Relaxed structures: MnZn4Se5

Films of MnZn4Se5 with (11-20) faces were cut to different thicknesses. Each has the bulk's composition, and bare surfaces. Indices refer to the conventional cell of the ordered crystal (R3m). On the cubic axes of the simpler crystal in which Mn and Zn aren't told apart, (11-20) is of the type {110}. The in-plane lattice was held at the bulk's, and all atoms relaxed.

MnZn4Se5 (R3m), spin-polarized, relaxed in r2SCAN:
{"group": "R3m", "cell": {"a": 4.034, "c": 49.6}, "sites": [["Mn", "3a", 0, 0, 0.3506], ["Se", "3a", 0, 0, 0.1999], ["Se", "3a", 0, 0, 0.4017], ["Se", "3a", 0, 0, 0.5989], ["Se", "3a", 0, 0, 0.801], ["Se", "3a", 0, 0, 0.9979], ["Zn", "3a", 0, 0, 0.1505], ["Zn", "3a", 0, 0, 0.5495], ["Zn", "3a", 0, 0, 0.7516], ["Zn", "3a", 0, 0, 0.9484]]}

The (11-20) surface of MnZn4Se5 (R3m), 4.1 Å film, spin-polarized, relaxed in r2SCAN:
20
Lattice="16.697 0.0054 0 -0.9767 6.9179 0 0 0 15.038" pbc="T T F"
Se -0.274 3.418 6.231
Se 13.438 0.322 6.383
Se 6.526 1.937 6.374
Se 9.481 4.602 6.373
Se 2.594 6.198 6.368
Zn 8.68 2.517 7.23
Zn 1.823 4.08 7.172
Zn 11.63 5.154 7.248
Zn 4.75 6.767 7.225
Mn 15.537 1.351 7.287
Zn 12.118 1.695 7.79
Zn 5.238 3.308 7.813
Mn 15.048 4.81 7.751
Zn 8.191 5.976 7.808
Zn 2.311 0.621 7.866
Se 9.969 1.143 8.665
Se 3.082 2.739 8.67
Se 12.95 3.781 8.655
Se 6.038 5.396 8.664
Se -0.763 6.877 8.807

The (11-20) surface of MnZn4Se5 (R3m), 4.1 Å film, spin-polarized, relaxed in PBE:
20
Lattice="16.8335 0 0 -0.987 6.9906 0 0 0 15.038" pbc="T T F"
Se -0.305 3.44 6.244
Se 2.603 6.263 6.346
Se 13.561 0.339 6.361
Se 6.577 1.96 6.355
Se 9.565 4.651 6.352
Zn 8.76 2.538 7.224
Zn 1.826 4.124 7.174
Zn 11.741 5.212 7.239
Zn 4.787 6.834 7.217
Mn 15.663 1.34 7.273
Zn 12.234 1.717 7.799
Zn 5.28 3.339 7.821
Mn 15.17 4.835 7.765
Zn 8.267 6.033 7.814
Zn 2.32 0.628 7.864
Se 10.058 1.155 8.686
Se 3.096 2.768 8.692
Se 13.068 3.834 8.677
Se 6.084 5.455 8.683
Se -0.798 6.935 8.794

The (11-20) surface of MnZn4Se5 (R3m), 6.1 Å film, spin-polarized, relaxed in r2SCAN:
30
Lattice="16.697 0.0054 0 -0.9767 6.9179 0 0 0 17.076" pbc="T T F"
Se -0.383 3.476 6.311
Se 13.203 0.629 6.402
Se 6.402 2.064 6.408
Se 9.318 4.796 6.407
Se 2.515 6.241 6.401
Mn 15.589 1.164 6.794
Zn 1.848 4.017 6.942
Zn 8.66 2.576 6.968
Zn 11.569 5.326 6.963
Zn 4.769 6.761 6.963
Zn 2.652 0.216 8.538
Se 9.92 1.241 8.538
Zn 12.398 1.549 8.538
Se 3.08 2.675 8.538
Zn 5.549 2.971 8.538
Se 12.856 4.001 8.538
Mn 15.407 4.326 8.538
Se 6.014 5.416 8.538
Zn 8.48 5.714 8.538
Se -0.788 6.822 8.538
Zn 8.66 2.576 10.108
Zn 1.848 4.017 10.134
Zn 11.569 5.326 10.113
Zn 4.769 6.761 10.114
Mn 15.589 1.164 10.282
Se 13.203 0.629 10.674
Se 6.402 2.064 10.668
Se 9.318 4.796 10.669
Se 2.515 6.241 10.675
Se -0.383 3.476 10.765

The (11-20) surface of MnZn4Se5 (R3m), 6.1 Å film, spin-polarized, relaxed in PBE:
30
Lattice="16.8335 0 0 -0.987 6.9906 0 0 0 17.076" pbc="T T F"
Se -0.414 3.498 6.311
Se 13.334 0.643 6.376
Se 6.452 2.086 6.377
Se 9.401 4.851 6.377
Se 2.518 6.304 6.371
Mn 15.703 1.184 6.822
Zn 8.737 2.602 6.947
Zn 1.849 4.055 6.93
Zn 11.679 5.384 6.944
Zn 4.801 6.828 6.942
Zn 2.66 0.206 8.538
Se 10.013 1.256 8.538
Zn 12.521 1.568 8.538
Se 3.099 2.693 8.538
Zn 5.597 2.992 8.538
Se 12.987 4.047 8.538
Mn 15.536 4.356 8.538
Se 6.062 5.47 8.538
Zn 8.558 5.77 8.538
Se -0.822 6.876 8.538
Zn 8.737 2.602 10.129
Zn 1.849 4.055 10.146
Zn 11.679 5.384 10.132
Zn 4.801 6.828 10.134
Mn 15.703 1.184 10.254
Se 13.334 0.643 10.7
Se 6.452 2.086 10.699
Se 9.401 4.851 10.699
Se 2.518 6.304 10.705
Se -0.414 3.498 10.765

The (11-20) surface of MnZn4Se5 (R3m), 8.2 Å film, spin-polarized, relaxed in r2SCAN:
40
Lattice="16.697 0.0054 0 -0.9767 6.9179 0 0 0 19.114" pbc="T T F"
Se -0.364 3.476 6.236
Se 13.187 0.625 6.386
Se 6.412 2.055 6.393
Se 9.312 4.794 6.392
Se 2.519 6.241 6.393
Mn 15.531 1.237 6.924
Zn 1.812 4.049 7.028
Zn 8.627 2.614 7.08
Zn 11.523 5.36 7.071
Zn 4.735 6.797 7.075
Zn 2.596 0.282 8.431
Zn 12.326 1.61 8.424
Zn 5.494 3.035 8.413
Mn 15.336 4.4 8.35
Zn 8.417 5.776 8.422
Se 9.882 1.277 8.623
Se 3.052 2.713 8.597
Se 12.817 4.035 8.603
Se 5.976 5.453 8.623
Se -0.822 6.862 8.611
Se 13.305 0.576 10.511
Se 6.464 1.994 10.491
Se -0.334 3.403 10.503
Se 9.394 4.736 10.491
Se 2.563 6.172 10.517
Zn 8.905 2.317 10.692
Zn 2.108 3.741 10.683
Zn 11.837 5.069 10.69
Zn 5.006 6.494 10.701
Mn 15.824 0.941 10.764
Zn 12.011 1.901 12.043
Zn 5.223 3.338 12.039
Zn 8.139 6.073 12.034
Zn 2.301 0.59 12.086
Mn 15.042 4.696 12.19
Se 9.8 1.335 12.722
Se 3.007 2.782 12.721
Se 12.699 4.084 12.729
Se 5.924 5.514 12.721
Se 0.124 0.017 12.878

The (11-20) surface of MnZn4Se5 (R3m), 8.2 Å film, spin-polarized, relaxed in PBE:
40
Lattice="16.8335 0 0 -0.987 6.9906 0 0 0 19.114" pbc="T T F"
Se -0.399 3.497 6.235
Se 6.462 2.076 6.349
Se 9.398 4.847 6.348
Se 2.524 6.303 6.348
Se 13.322 0.638 6.351
Mn 15.639 1.262 6.964
Zn 8.706 2.638 7.044
Zn 1.813 4.088 7.008
Zn 11.638 5.416 7.039
Zn 4.769 6.861 7.039
Zn 2.604 0.278 8.41
Zn 12.44 1.631 8.407
Zn 5.537 3.063 8.394
Mn 15.461 4.433 8.35
Zn 8.49 5.837 8.401
Se 9.97 1.293 8.614
Se 3.067 2.736 8.591
Se 12.945 4.082 8.595
Se 6.022 5.509 8.611
Se -0.852 6.915 8.608
Se 13.439 0.587 10.519
Se 6.516 2.014 10.503
Se -0.359 3.419 10.506
Se 9.476 4.788 10.5
Se 2.574 6.231 10.523
Zn 8.983 2.342 10.714
Zn 2.11 3.774 10.704
Zn 11.946 5.126 10.707
Zn 5.043 6.558 10.72
Mn 15.955 0.937 10.764
Zn 2.307 0.593 12.106
Zn 12.131 1.92 12.075
Zn 5.262 3.365 12.075
Zn 8.212 6.134 12.07
Mn 15.146 4.757 12.15
Se 9.892 1.352 12.766
Se 3.017 2.807 12.766
Se 12.828 4.133 12.763
Se 5.969 5.571 12.765
Se 0.095 0.002 12.879
